Relaxed structures: Fe13Co3

In Fe13Co3, every Co atom was replaced by Mn, Ni or Pt. Each began in the structure of Fe13Co3, and the atoms and the lattice relaxed within its symmetry.

Fe13Mn3 (P4/mmm), spin-polarized, relaxed in PBEsol (VASP):
{"group": "P4/mmm", "cell": {"a": 5.577, "c": 5.53}, "sites": [["Fe", "1b", 0, 0, 0.5], ["Fe", "2e", 0, 0.5, 0.5], ["Fe", "2f", 0, 0.5, 0], ["Fe", "8r", 0.2505, 0.2505, 0.249], ["Mn", "1a", 0, 0, 0], ["Mn", "1c", 0.5, 0.5, 0], ["Mn", "1d", 0.5, 0.5, 0.5]]}

Fe13Ni3 (P4/mmm), spin-polarized, relaxed in PBEsol (VASP):
{"group": "P4/mmm", "cell": {"a": 5.592, "c": 5.649}, "sites": [["Fe", "1b", 0, 0, 0.5], ["Fe", "2e", 0, 0.5, 0.5], ["Fe", "2f", 0, 0.5, 0], ["Fe", "8r", 0.2495, 0.2495, 0.2509], ["Ni", "1a", 0, 0, 0], ["Ni", "1c", 0.5, 0.5, 0], ["Ni", "1d", 0.5, 0.5, 0.5]]}

Fe13Pt3 (P4/mmm), spin-polarized, relaxed in PBEsol (VASP):
{"group": "P4/mmm", "cell": {"a": 5.776, "c": 5.85}, "sites": [["Fe", "1b", 0, 0, 0.5], ["Fe", "2e", 0, 0.5, 0.5], ["Fe", "2f", 0, 0.5, 0], ["Fe", "8r", 0.2451, 0.2451, 0.2564], ["Pt", "1a", 0, 0, 0], ["Pt", "1c", 0.5, 0.5, 0], ["Pt", "1d", 0.5, 0.5, 0.5]]}

Fe13Pt3 (P4/mmm), held on the lattice of Fe13Co3, spin-polarized, relaxed in PBEsol (VASP):
{"group": "P4/mmm", "cell": {"a": 5.6, "c": 5.595}, "sites": [["Fe", "1b", 0, 0, 0.5], ["Fe", "2e", 0, 0.5, 0.5], ["Fe", "2f", 0, 0.5, 0], ["Fe", "8r", 0.2439, 0.2439, 0.2579], ["Pt", "1a", 0, 0, 0], ["Pt", "1c", 0.5, 0.5, 0], ["Pt", "1d", 0.5, 0.5, 0.5]]}
